Relaxed structures: Fe6CoPtNi4

In Fe6CoPtNi4, every Fe atom was replaced by Mn, Pd or W. Each began in the structure of Fe6CoPtNi4, and the atoms and the lattice relaxed within its symmetry.

Fe6CoPtNi4 (Amm2), spin-polarized, relaxed in r2SCAN:
{"group": "Amm2", "cell": {"a": 2.631, "b": 5.187, "c": 20.671}, "sites": [["Co", "2b", 0.5, 0, 0.3366], ["Fe", "4d", 0, 0.2412, 0.5787], ["Fe", "4d", 0, 0.2445, 0.7562], ["Fe", "4d", 0, 0.2491, 0.4151], ["Ni", "2b", 0.5, 0, 0.4952], ["Ni", "2b", 0.5, 0, 0.6684], ["Ni", "2b", 0.5, 0, 0.8368], ["Ni", "2b", 0.5, 0, 0.9958], ["Pt", "2b", 0.5, 0, 0.1673]]}

Mn6CoPtNi4 (Amm2), spin-polarized, relaxed in r2SCAN:
{"group": "Amm2", "cell": {"a": 2.949, "b": 5.889, "c": 17.738}, "sites": [["Co", "2b", 0.5, 0, 0.3348], ["Mn", "4d", 0, 0.2415, 0.5791], ["Mn", "4d", 0, 0.2447, 0.7554], ["Mn", "4d", 0, 0.2463, 0.4154], ["Ni", "2b", 0.5, 0, 0.4979], ["Ni", "2b", 0.5, 0, 0.6671], ["Ni", "2b", 0.5, 0, 0.8361], ["Ni", "2b", 0.5, 0, 0.998], ["Pt", "2b", 0.5, 0, 0.1662]]}

Pd6CoPtNi4 (Amm2), spin-polarized, relaxed in r2SCAN:
{"group": "Amm2", "cell": {"a": 2.715, "b": 5.407, "c": 21.962}, "sites": [["Co", "2b", 0.5, 0, 0.3355], ["Ni", "2b", 0.5, 0, 0.4982], ["Ni", "2b", 0.5, 0, 0.6662], ["Ni", "2b", 0.5, 0, 0.8355], ["Ni", "2b", 0.5, 0, 0.9981], ["Pd", "4d", 0, 0.2458, 0.5782], ["Pd", "4d", 0, 0.2459, 0.7552], ["Pd", "4d", 0, 0.2496, 0.9166], ["Pt", "2b", 0.5, 0, 0.1664]]}

W6CoPtNi4 (Amm2), held on the lattice of Fe6CoPtNi4, relaxed in PBEsol:
{"group": "Amm2", "cell": {"a": 2.541, "b": 5.04, "c": 21.151}, "sites": [["Co", "2b", 0.5, 0, 0.3352], ["Ni", "2b", 0.5, 0, 0.497], ["Ni", "2b", 0.5, 0, 0.6668], ["Ni", "2b", 0.5, 0, 0.8362], ["Ni", "2b", 0.5, 0, 0.9978], ["Pt", "2b", 0.5, 0, 0.1668], ["W", "4d", 0, 0.2444, 0.5778], ["W", "4d", 0, 0.2455, 0.7559], ["W", "4d", 0, 0.2492, 0.4164]]}

W6CoPtNi4 (Amm2), held on the lattice of Fe6CoPtNi4, relaxed in r2SCAN:
{"group": "Amm2", "cell": {"a": 2.631, "b": 5.189, "c": 20.664}, "sites": [["Co", "2b", 0.5, 0, 0.3351], ["Ni", "2b", 0.5, 0, 0.4973], ["Ni", "2b", 0.5, 0, 0.6669], ["Ni", "2b", 0.5, 0, 0.836], ["Ni", "2b", 0.5, 0, 0.9983], ["Pt", "2b", 0.5, 0, 0.1665], ["W", "4d", 0, 0.2424, 0.5778], ["W", "4d", 0, 0.2437, 0.7556], ["W", "4d", 0, 0.2495, 0.4165]]}
